Relaxed structures: MgPb3Sn2Se6

Shear strain was applied to MgPb3Sn2Se6 between [11-20] and [1-100]. The strain is the decrease of the right angle between them, in hundredths of a radian. Only the atoms relaxed in the strained cells.

MgPb3Sn2Se6 (P3m1), relaxed in N12 (VASP):
{"group": "P3m1", "cell": {"a": 4.218, "c": 20.815}, "sites": [["Mg", "1a", 0, 0, 0.0015], ["Pb", "1b", "1/3", "2/3", 0.1598], ["Pb", "1b", "1/3", "2/3", 0.6678], ["Pb", "1c", "2/3", "1/3", 0.8432], ["Se", "1a", 0, 0, 0.2481], ["Se", "1a", 0, 0, 0.7556], ["Se", "1b", "1/3", "2/3", 0.4139], ["Se", "1b", "1/3", "2/3", 0.9339], ["Se", "1c", "2/3", "1/3", 0.0694], ["Se", "1c", "2/3", "1/3", 0.5793], ["Sn", "1a", 0, 0, 0.4968], ["Sn", "1c", "2/3", "1/3", 0.3306]]}

MgPb3Sn2Se6 (P3m1), relaxed in HISS (our DFT code):
{"group": "P3m1", "cell": {"a": 4.231, "c": 20.904}, "sites": [["Mg", "1a", 0, 0, 0.0011], ["Pb", "1b", "1/3", "2/3", 0.1599], ["Pb", "1b", "1/3", "2/3", 0.668], ["Pb", "1c", "2/3", "1/3", 0.8425], ["Se", "1a", 0, 0, 0.248], ["Se", "1a", 0, 0, 0.7555], ["Se", "1b", "1/3", "2/3", 0.4142], ["Se", "1b", "1/3", "2/3", 0.9325], ["Se", "1c", "2/3", "1/3", 0.0705], ["Se", "1c", "2/3", "1/3", 0.5801], ["Sn", "1a", 0, 0, 0.4972], ["Sn", "1c", "2/3", "1/3", 0.3306]]}

MgPb3Sn2Se6 (P3m1), +1.8% shear strain between [11-20] and [1-100], relaxed in r2SCAN (our DFT code):
12
Lattice="2.1541 3.6928 0 2.088 -3.6546 0 0 0 -20.9875" pbc="T T T"
Se 2.081 -1.206 -19.581
Pb 2.118 1.244 -17.683
Se 4.226 0.038 -15.851
Pb 2.101 -1.206 -14.014
Se 2.13 1.244 -12.163
Sn 4.239 0.037 -10.43
Se 2.118 -1.205 -8.691
Sn 2.136 1.242 -6.944
Se 0.018 0.001 -5.212
Pb 2.122 -1.207 -3.363
Se 2.164 1.246 -1.472
Mg 4.241 0.038 -0.027

MgPb3Sn2Se6 (P3m1), +1.8% shear strain between [11-20] and [1-100], relaxed in PBEsol (our DFT code):
12
Lattice="2.1338 3.6581 0 2.0683 -3.6203 0 0 0 -20.7079" pbc="T T T"
Se 2.066 -1.195 -19.317
Pb 2.097 1.232 -17.444
Se 4.188 0.038 -15.636
Pb 2.082 -1.194 -13.825
Se 2.109 1.232 -11.996
Sn 2.133 3.658 -10.291
Se 2.096 -1.194 -8.576
Sn 2.12 1.232 -6.855
Se 0.014 0 -5.147
Pb 2.104 -1.194 -3.323
Se 2.137 1.233 -1.455
Mg 4.201 0.038 -0.028

MgPb3Sn2Se6 (P3m1), +1.8% shear strain between [11-20] and [1-100], relaxed in N12 (VASP):
12
Lattice="2.1417 3.6715 0 2.0759 -3.6335 0 0 0 -20.8152" pbc="T T T"
Se 2.07 -1.197 -19.44
Pb 2.108 1.238 -17.55
Se 4.204 0.04 -15.729
Pb 2.09 -1.2 -13.9
Se 2.12 1.238 -12.059
Sn 4.211 0.033 -10.339
Se 2.108 -1.197 -8.616
Sn 2.118 1.23 -6.881
Se 0.02 0.002 -5.165
Pb 2.106 -1.2 -3.326
Se 2.152 1.241 -1.447
Mg 4.216 0.038 -0.03

MgPb3Sn2Se6 (P3m1), +1.8% shear strain between [11-20] and [1-100], relaxed in HISS (our DFT code):
12
Lattice="2.1485 3.6833 0 2.0826 -3.6452 0 0 0 -20.9014" pbc="T T T"
Se 2.076 -1.201 -19.49
Pb 2.117 1.242 -17.609
Se 4.218 0.04 -15.792
Pb 2.095 -1.204 -13.961
Se 2.128 1.243 -12.128
Sn 4.218 0.031 -10.391
Se 2.116 -1.2 -8.658
Sn 2.117 1.231 -6.908
Se 0.024 0.004 -5.183
Pb 2.109 -1.206 -3.34
Se 2.169 1.247 -1.476
Mg 2.082 -3.645 -0.021

MgPb3Sn2Se6 (P3m1), +3.6% shear strain between [11-20] and [1-100], relaxed in r2SCAN (our DFT code) (doubtful: the cell's symmetry or starting geometry may have kept it from a lower structure):
12
Lattice="2.1872 3.7119 0 2.0549 -3.6356 0 0 0 -20.9875" pbc="T T T"
Se 2.041 -1.188 -19.58
Pb 2.116 1.266 -17.682
Se 4.212 0.078 -15.852
Pb 2.081 -1.187 -14.013
Se 2.14 1.266 -12.165
Sn 4.231 0.068 -10.429
Se 2.116 -1.183 -8.693
Sn 2.145 1.251 -6.942
Se 0.039 0.006 -5.214
Pb 2.12 -1.192 -3.361
Se 2.213 1.274 -1.476
Mg 4.24 0.077 -0.025

MgPb3Sn2Se6 (P3m1), +3.6% shear strain between [11-20] and [1-100], relaxed in PBEsol (our DFT code):
12
Lattice="2.1666 3.677 0 2.0356 -3.6013 0 0 0 -20.7079" pbc="T T T"
Se 2.031 -1.179 -19.315
Pb 2.094 1.251 -17.444
Se 4.174 0.075 -15.636
Pb 2.064 -1.176 -13.825
Se 2.117 1.251 -11.996
Sn 4.201 0.075 -10.291
Se 2.091 -1.174 -8.577
Sn 2.138 1.25 -6.855
Se 0.029 0.002 -5.148
Pb 2.106 -1.176 -3.324
Se 2.172 1.256 -1.457
Mg 4.2 0.075 -0.027

MgPb3Sn2Se6 (P3m1), +3.6% shear strain between [11-20] and [1-100], relaxed in N12 (VASP):
12
Lattice="2.1745 3.6905 0 2.043 -3.6146 0 0 0 -20.8152" pbc="T T T"
Se 2.064 -1.149 -19.45
Pb 2.101 1.255 -17.544
Se 2.046 -3.585 -15.741
Pb 2.054 -1.201 -13.895
Se 2.162 1.286 -12.075
Sn 4.152 0.004 -10.331
Se 2.128 -1.155 -8.626
Sn 2.074 1.182 -6.868
Se 0.058 0.03 -5.169
Pb 2.08 -1.204 -3.313
Se 2.222 1.3 -1.458
Mg 4.208 0.079 -0.014

MgPb3Sn2Se6 (P3m1), +3.6% shear strain between [11-20] and [1-100], relaxed in HISS (our DFT code) (doubtful: the cells may differ in a second way, such as a distortion that only some of them made, so their differences needn't come from the stated change):
12
Lattice="2.1815 3.7023 0 2.0496 -3.6262 0 0 0 -20.9014" pbc="T T T"
Mg 4.197 0.061 -20.895
Se 2.071 -1.141 -19.501
Pb 2.099 1.252 -17.596
Se 2.057 -3.585 -15.806
Pb 2.051 -1.213 -13.952
Se 2.177 1.302 -12.147
Sn 4.138 -0.023 -10.382
Se 2.146 -1.147 -8.671
Sn 2.061 1.162 -6.897
Se 0.083 0.047 -5.192
Pb 2.09 -1.212 -3.329
Se 2.267 1.326 -1.492

MgPb3Sn2Se6 (P3m1), +5.4% shear strain between [11-20] and [1-100], relaxed in r2SCAN (our DFT code) (doubtful: the cells may differ in a second way, such as a distortion that only some of them made, so their differences needn't come from the stated change):
12
Lattice="2.2202 3.731 0 2.0218 -3.6165 0 0 0 -20.9875" pbc="T T T"
Mg 4.176 0.081 -20.967
Se 2.038 -1.134 -19.601
Pb 2.085 1.269 -17.659
Se 2.013 -3.58 -15.872
Pb 2.038 -1.194 -13.993
Se 2.194 1.325 -12.191
Sn 4.164 0.03 -10.411
Se 2.15 -1.13 -8.716
Sn 2.102 1.197 -6.923
Se 0.098 0.048 -5.233
Pb 2.104 -1.196 -3.343
Se 2.311 1.355 -1.508

MgPb3Sn2Se6 (P3m1), +5.4% shear strain between [11-20] and [1-100], relaxed in N12 (VASP):
12
Lattice="2.2074 3.7095 0 2.0102 -3.5956 0 0 0 -20.8152" pbc="T T T"
Se 2.04 -1.123 -19.456
Pb 2.094 1.267 -17.538
Se 2.013 -3.555 -15.75
Pb 2.03 -1.188 -13.89
Se 2.186 1.318 -12.086
Sn 4.135 0.028 -10.324
Se 2.132 -1.126 -8.634
Sn 2.075 1.186 -6.859
Se 0.081 0.04 -5.175
Pb 2.069 -1.197 -3.304
Se 2.271 1.333 -1.466
Mg 4.19 0.104 0.001

MgPb3Sn2Se6 (P3m1), +5.4% shear strain between [11-20] and [1-100], relaxed in HISS (our DFT code) (doubtful: the cells may differ in a second way, such as a distortion that only some of them made, so their differences needn't come from the stated change):
12
Lattice="2.2145 3.7214 0 2.0166 -3.6071 0 0 0 -20.9014" pbc="T T T"
Mg 4.14 0.063 -20.868
Se 2.028 -1.116 -19.509
Pb 2.07 1.256 -17.581
Se 2.01 -3.558 -15.813
Pb 2.023 -1.201 -13.938
Se 2.195 1.333 -12.157
Sn 4.137 0.003 -10.372
Se 2.156 -1.115 -8.684
Sn 2.084 1.171 -6.89
Se 0.121 0.065 -5.207
Pb 2.1 -1.196 -3.324
Se 2.339 1.374 -1.517
